Relaxed structures: MgIn2Bi

One point defect at a time was put into MgIn2Bi: Bi-on-In antisite; Bi vacancy; C interstitial. The perfect cell has 32 atoms. Its lattice was held, and the atoms relaxed.

MgIn2Bi (P4/mmm), relaxed in r2SCAN:
{"group": "P4/mmm", "cell": {"a": 4.407, "c": 5.498}, "sites": [["Bi", "1c", 0.5, 0.5, 0], ["In", "2e", 0, 0.5, 0.5], ["Mg", "1a", 0, 0, 0]]}

MgIn2Bi (P4/mmm), relaxed in PBEsol:
{"group": "P4/mmm", "cell": {"a": 4.401, "c": 5.372}, "sites": [["Bi", "1c", 0.5, 0.5, 0], ["In", "2e", 0, 0.5, 0.5], ["Mg", "1a", 0, 0, 0]]}

A neutral Bi-on-In antisite in MgIn2Bi (P4/mmm), 32-atom cell, relaxed in r2SCAN:
{"group": "Fmmm", "cell": {"a": 10.996, "b": 17.63, "c": 17.63}, "sites": [["Bi", "4a", 0, 0, 0], ["Bi", "16k", 0.25, 0.1238, 0.25], ["Bi", "16o", 0.2453, 0.1262, 0.5], ["In", "4b", 0, 0, 0.5], ["In", "8c", 0, 0.25, 0.25], ["In", "8h", 0, 0.2462, 0.5], ["In", "8i", 0, 0, 0.2439], ["In", "16m", 0, 0.124, 0.3726], ["In", "16m", 0, 0.1296, 0.1246], ["Mg", "16j", 0.25, 0.25, 0.1259], ["Mg", "16n", 0.2341, 0, 0.3759]]}

A neutral Bi-on-In antisite in MgIn2Bi (P4/mmm), 32-atom cell, relaxed in PBEsol:
{"group": "Fmmm", "cell": {"a": 10.743, "b": 17.603, "c": 17.603}, "sites": [["Bi", "4a", 0, 0, 0], ["Bi", "16k", 0.25, 0.1242, 0.25], ["Bi", "16o", 0.2473, 0.1261, 0.5], ["In", "4b", 0, 0, 0.5], ["In", "8c", 0, 0.25, 0.25], ["In", "8h", 0, 0.2477, 0.5], ["In", "8i", 0, 0, 0.2466], ["In", "16m", 0, 0.124, 0.3738], ["In", "16m", 0, 0.1289, 0.1258], ["Mg", "16j", 0.25, 0.25, 0.1257], ["Mg", "16n", 0.243, 0, 0.3755]]}

A neutral Bi vacancy in MgIn2Bi (P4/mmm), 32-atom cell, relaxed in r2SCAN:
{"group": "I4/mmm", "cell": {"a": 12.466, "c": 10.996}, "sites": [["Bi", "2b", 0, 0, 0.5], ["Bi", "4c", 0, 0.5, 0], ["Bi", "8h", 0.2483, 0.2483, 0.5], ["In", "16k", 0.1267, 0.3733, 0.25], ["In", "16m", 0.1224, 0.1224, 0.2311], ["Mg", "8i", 0, 0.25, 0], ["Mg", "8j", 0, 0.2475, 0.5]]}

A neutral Bi vacancy in MgIn2Bi (P4/mmm), 32-atom cell, relaxed in PBEsol:
{"group": "I4/mmm", "cell": {"a": 12.447, "c": 10.743}, "sites": [["Bi", "2b", 0, 0, 0.5], ["Bi", "4c", 0, 0.5, 0], ["Bi", "8h", 0.2483, 0.2483, 0.5], ["In", "16k", 0.1259, 0.3741, 0.25], ["In", "16m", 0.1232, 0.1232, 0.2416], ["Mg", "8i", 0, 0.2437, 0], ["Mg", "8j", 0, 0.2494, 0.5]]}

A neutral C interstitial in MgIn2Bi (P4/mmm), 32-atom cell, relaxed in r2SCAN:
{"group": "I4mm", "cell": {"a": 12.466, "c": 10.996}, "sites": [["Bi", "2a", 0, 0, 0.0107], ["Bi", "2a", 0, 0, 0.4883], ["Bi", "4b", 0, 0.5, 0.471], ["Bi", "8c", 0.2399, 0.2399, 0.9726], ["C", "2a", 0, 0, 0.8017], ["In", "8c", 0.1264, 0.1264, 0.7305], ["In", "8c", 0.1272, 0.1272, 0.2647], ["In", "16e", 0.1231, 0.3723, 0.7413], ["Mg", "8d", 0, 0.2485, 0.0456], ["Mg", "8d", 0, 0.2537, 0.5149]]}

A neutral C interstitial in MgIn2Bi (P4/mmm), 32-atom cell, relaxed in PBEsol:
{"group": "I4mm", "cell": {"a": 12.447, "c": 10.743}, "sites": [["Bi", "2a", 0, 0, 0.0137], ["Bi", "2a", 0, 0, 0.4919], ["Bi", "4b", 0, 0.5, 0.4855], ["Bi", "8c", 0.2439, 0.2439, 0.9854], ["C", "2a", 0, 0, 0.7985], ["In", "8c", 0.1269, 0.1269, 0.2589], ["In", "8c", 0.128, 0.128, 0.7359], ["In", "16e", 0.1235, 0.3734, 0.745], ["Mg", "8d", 0, 0.2508, 0.0268], ["Mg", "8d", 0, 0.2518, 0.5057]]}
